Computed properties of HfMoTi2O8 (P422)

This crystal was modelled from HfZrTi2O8 (P222; itself made from HfO2 by substitution) by replacing Zr by Mo.

Method
VASP relaxed the cell in PBE, with PBE PAW potentials (O, Ti_sv, Mo_sv, Hf_pv), a 520 eV cutoff, Gaussian smearing of 0.02 eV. That geometry also served for the hybrid HSE06 (VASP). A copy was also relaxed with the machine-learned potential MACE-MPA-0.

Computing times, on virtual CPUs of a shared server
Method | k-points | One run
PBE (VASP) | 5×5×5 | 3.3 min on 1 CPU
HSE06 (VASP) | 3×3×3 | 6.1 min on 6 CPUs
MACE-MPA-0 | n/a | under 1 s on 1 CPU
One run is the wall time to compute the 12-atom cell from scratch, at fixed geometry with those k-points, plus any analysis of its bands, orbitals and charges, which differs between methods.

A machine-learned potential finds that this structure, once disturbed, distorts and gains at least 52 meV per atom. The HSE06 k-mesh misses a band edge, which was reached by a step of 0.33 eV along the PBE bands. The spins were started parallel, and another order may lie lower.

Structure
The crystal is tetragonal (P422). Its primitive cell in fractional coordinates:
a, b, c = 4.9, 5.02, 5.02 Å; α, β, γ = 90°, 90°, 90°
O 0.7554 0.2033 0.6995
O 0.2446 0.3005 0.7967
O 0.2446 0.2033 0.3005
O 0.7554 0.3005 0.2033
O 0.2446 0.7967 0.6995
O 0.7554 0.6995 0.7967
O 0.7554 0.7967 0.3005
O 0.2446 0.6995 0.2033
Ti 0.5 0 0.5
Ti 0.5 0.5 0
Mo 0 0.5 0.5
Hf 0 0 0

Properties
Band gap (eV): PBE gives 0.00, HSE06 gives 1.72
Formation energy (eV/atom): PBE gives −2.742
Spin moment per atom (μB): PBE gives 0.17, HSE06 gives 0.17
Volume per atom (Å³): PBE gives 10.29, MACE-MPA-0 gives 10.61

It has no band gap in PBE.

Stability
At 0 K, MACE-MPA-0 finds it unstable, with imaginary vibration at the zone centre (down to 66i cm⁻¹).